Crystal record: LiAg3TiSeS3 (R3m)

This crystal was built from LiAg3ZrSe4 (P-43m) by replacing Zr by Ti, then replacing 75% of the Se by S in an ordered pattern.

How was it computed?
We optimised the atoms and lattice with plane-wave r2SCAN in our DFT code, keeping the symmetry. We then ran the hybrid HSE06 (our DFT code) on the result. For comparison we relaxed it with PBEsol (VASP).

Computing times, on virtual CPUs of a shared AMD EPYC server
Method | k-points | One run
r2SCAN (our DFT code) | 5×5×5 | 64 s on 1 CPU
PBEsol (VASP) | 5×5×5 | not given
DD-RSH-CAM (VASP) | 3×3×3 | not given
HSE06 (our DFT code) | 3×3×3 | 62 s on 1 CPU
PBEsol+DMFT (w2dynamics) | 6×6×6 | not given
One run is the wall time to compute the 9-atom cell from scratch, at fixed geometry with those k-points, plus any analysis of its bands, orbitals and charges, which differs between methods. One run of DD-RSH-CAM (VASP) leaves out the run for its permittivity. DMFT's k-points and times are for primitive cells, which can have fewer atoms, and one run covers its bands and all the iterations of its loop.

The formation energy's elemental references include the S8 molecule.

Where are the atoms?
The crystal is trigonal (R3m). Its primitive cell in extended XYZ format, in Å:
9
Lattice="5.9773 0.0138 -0.0138 0.0138 5.9773 -0.0138 -0.0138 -0.0138 5.9773" pbc="T T T"
Li 0.109 0.109 5.855
S 1.62 1.62 1.646
S 1.62 4.318 4.343
S 4.318 1.62 4.343
Se 4.408 4.408 1.556
Ti 2.977 2.977 2.986
Ag 5.971 2.938 3.026
Ag 2.938 5.971 3.026
Ag 2.938 2.938 -0.008

What is known of its stability?
At 0 K, r2SCAN finds no imaginary vibration at the zone centre, though the machine-learned potential SevenNet-0+D3(BJ) finds it unstable, with imaginary vibration at the zone centre (down to 38i cm⁻¹).

What does the calculation predict?
Band gap (eV): r2SCAN gives 1.62, HSE06 gives 2.34, PBEsol gives 1.41
Formation energy (eV/atom): r2SCAN gives −0.788, PBEsol gives −0.677
Volume per atom (Å³): r2SCAN gives 23.73, PBEsol gives 22.56
Mean static permittivity: r2SCAN gives 19.3, PBEsol gives 12.7

In r2SCAN the gap is indirect; the valence edge is mainly S p, Se p and Ag d; the conduction edge is mainly Ti d. In our DFT code, PBEsol gives a mean static permittivity of 13.9 (while in VASP it gives 12.7). The hybrid DD-RSH-CAM in the program VASP disagrees on the band gap, giving 3.02 eV. Dynamical mean-field theory (PBEsol+DMFT in w2dynamics; U = 3.7 eV and J = 0.57 eV on Ti d; a static U of 3 eV on S p and 3 eV on Se p) describes the paramagnet at 600 K. Such results depend on U and J, and a gap is typically 0.6 eV off. The paramagnet is an insulator, whose states are 6% Ti d just below the gap and 69% just above. It has a gap of about 1.4 eV and no large unscreened d moment.